Relaxed structures: YGaO3

In YGaO3, a fraction x of the Y atoms was replaced by Sc. Every composition used one cell of 30 atoms with 6 of these sites, and the atoms and the lattice relaxed.

YGaO3 (P63cm), relaxed in HSE06 (VASP):
{"group": "P6_3cm", "cell": {"a": 6.052, "c": 11.595}, "sites": [["Ga", "6c", 0, 0.3343, 0.274], ["O", "2a", 0, 0, 0.2955], ["O", "4b", "1/3", "2/3", 0.2564], ["O", "6c", 0, 0.308, 0.1116], ["O", "6c", 0, 0.3583, 0.4355], ["Y", "2a", 0, 0, 0.0003], ["Y", "4b", "1/3", "2/3", 0.0401]]}

YGaO3 (P63cm), relaxed in r2SCAN (VASP):
{"group": "P6_3cm", "cell": {"a": 6.051, "c": 11.662}, "sites": [["Ga", "6c", 0, 0.3342, 0.274], ["O", "2a", 0, 0, 0.2956], ["O", "4b", "1/3", "2/3", 0.2562], ["O", "6c", 0, 0.3069, 0.1119], ["O", "6c", 0, 0.3592, 0.4352], ["Y", "2a", 0, 0, 0.4998], ["Y", "4b", "1/3", "2/3", 0.0405]]}

Y2ScGa3O9 (P63), relaxed in PBEsol (VASP):
{"group": "P6_3", "cell": {"a": 5.913, "c": 11.625}, "sites": [["Ga", "6c", 0.0007, 0.3376, 0.2742], ["O", "2a", 0, 0, 0.2957], ["O", "2b", "1/3", "2/3", 0.2653], ["O", "2b", "1/3", "2/3", 0.7487], ["O", "6c", 0.0164, 0.6428, 0.937], ["O", "6c", 0.0191, 0.3244, 0.1102], ["Sc", "2b", "1/3", "2/3", 0.0387], ["Y", "2a", 0, 0, 0.0002], ["Y", "2b", "1/3", "2/3", 0.539]]}

Y2ScGa3O9 (P63), relaxed in r2SCAN (VASP):
{"group": "P6_3", "cell": {"a": 5.925, "c": 11.688}, "sites": [["Ga", "6c", 0.0012, 0.3378, 0.274], ["O", "2a", 0, 0, 0.2946], ["O", "2b", "1/3", "2/3", 0.2687], ["O", "2b", "1/3", "2/3", 0.7499], ["O", "6c", 0.0167, 0.6442, 0.9363], ["O", "6c", 0.0202, 0.3263, 0.1108], ["Sc", "2b", "1/3", "2/3", 0.036], ["Y", "2a", 0, 0, 0.0007], ["Y", "2b", "1/3", "2/3", 0.5386]]}

YScGa2O6 (P-3), relaxed in PBEsol (VASP):
{"group": "P-3", "cell": {"a": 5.862, "c": 11.596}, "sites": [["Ga", "6g", 0.0002, 0.668, 0.754], ["O", "2c", 0, 0, 0.2287], ["O", "2d", "1/3", "2/3", 0.2737], ["O", "2d", "1/3", "2/3", 0.7722], ["O", "6g", 0.0264, 0.3657, 0.083], ["O", "6g", 0.0301, 0.7007, 0.589], ["Sc", "1b", 0, 0, 0.5], ["Sc", "2d", "1/3", "2/3", 0.9795], ["Y", "1a", 0, 0, 0], ["Y", "2d", "1/3", "2/3", 0.4784]]}

YSc5Ga6O18 (P3), relaxed in PBEsol (VASP):
{"group": "P3", "cell": {"a": 5.774, "c": 11.503}, "sites": [["Ga", "3d", 0.3338, 0.0023, 0.2723], ["Ga", "3d", 0.334, 0.3316, 0.7764], ["O", "1a", 0, 0, 0.298], ["O", "1a", 0, 0, 0.805], ["O", "1b", "1/3", "2/3", 0.2558], ["O", "1b", "1/3", "2/3", 0.7524], ["O", "1c", "2/3", "1/3", 0.2463], ["O", "1c", "2/3", "1/3", 0.7557], ["O", "3d", 0.0001, 0.6384, 0.9411], ["O", "3d", 0.0029, 0.3078, 0.1056], ["O", "3d", 0.3058, 0.2895, 0.6096], ["O", "3d", 0.3619, 0.0158, 0.4373], ["Sc", "1a", 0, 0, 0.002], ["Sc", "1a", 0, 0, 0.4999], ["Sc", "1b", "1/3", "2/3", 0.0395], ["Sc", "1c", "2/3", "1/3", 0.0406], ["Sc", "1c", "2/3", "1/3", 0.5418], ["Y", "1b", "1/3", "2/3", 0.5397]]}

YSc5Ga6O18 (P3), relaxed in r2SCAN (VASP):
{"group": "P3", "cell": {"a": 5.787, "c": 11.561}, "sites": [["Ga", "3d", 0.3337, 0.0021, 0.2721], ["Ga", "3d", 0.334, 0.3312, 0.7762], ["O", "1a", 0, 0, 0.296], ["O", "1a", 0, 0, 0.8035], ["O", "1b", "1/3", "2/3", 0.2585], ["O", "1b", "1/3", "2/3", 0.7538], ["O", "1c", "2/3", "1/3", 0.2481], ["O", "1c", "2/3", "1/3", 0.7584], ["O", "3d", 0.0003, 0.6396, 0.9405], ["O", "3d", 0.0032, 0.3092, 0.1061], ["O", "3d", 0.3072, 0.2905, 0.6101], ["O", "3d", 0.3606, 0.0159, 0.4367], ["Sc", "1a", 0, 0, 0.0024], ["Sc", "1a", 0, 0, 0.5005], ["Sc", "1b", "1/3", "2/3", 0.038], ["Sc", "1c", "2/3", "1/3", 0.0398], ["Sc", "1c", "2/3", "1/3", 0.5401], ["Y", "1b", "1/3", "2/3", 0.5393]]}

ScGaO3 (P63cm), relaxed in HSE06 (VASP):
{"group": "P6_3cm", "cell": {"a": 5.728, "c": 11.522}, "sites": [["Ga", "6c", 0, 0.334, 0.2744], ["O", "2a", 0, 0, 0.2996], ["O", "4b", "1/3", "2/3", 0.2544], ["O", "6c", 0, 0.3075, 0.1072], ["O", "6c", 0, 0.3597, 0.4396], ["Sc", "2a", 0, 0, 0.0022], ["Sc", "4b", "1/3", "2/3", 0.039]]}

ScGaO3 (P63cm), relaxed in PBEsol (VASP):
{"group": "P6_3cm", "cell": {"a": 5.724, "c": 11.483}, "sites": [["Ga", "6c", 0, 0.334, 0.2747], ["O", "2a", 0, 0, 0.3021], ["O", "4b", "1/3", "2/3", 0.251], ["O", "6c", 0, 0.3046, 0.1069], ["O", "6c", 0, 0.3625, 0.44], ["Sc", "2a", 0, 0, 0.0011], ["Sc", "4b", "1/3", "2/3", 0.041]]}

ScGaO3 (P63cm), relaxed in r2SCAN (VASP):
{"group": "P6_3cm", "cell": {"a": 5.737, "c": 11.536}, "sites": [["Ga", "6c", 0, 0.334, 0.2744], ["O", "2a", 0, 0, 0.3005], ["O", "4b", "1/3", "2/3", 0.2532], ["O", "6c", 0, 0.3058, 0.1074], ["O", "6c", 0, 0.3613, 0.4395], ["Sc", "2a", 0, 0, 0.0015], ["Sc", "4b", "1/3", "2/3", 0.0399]]}
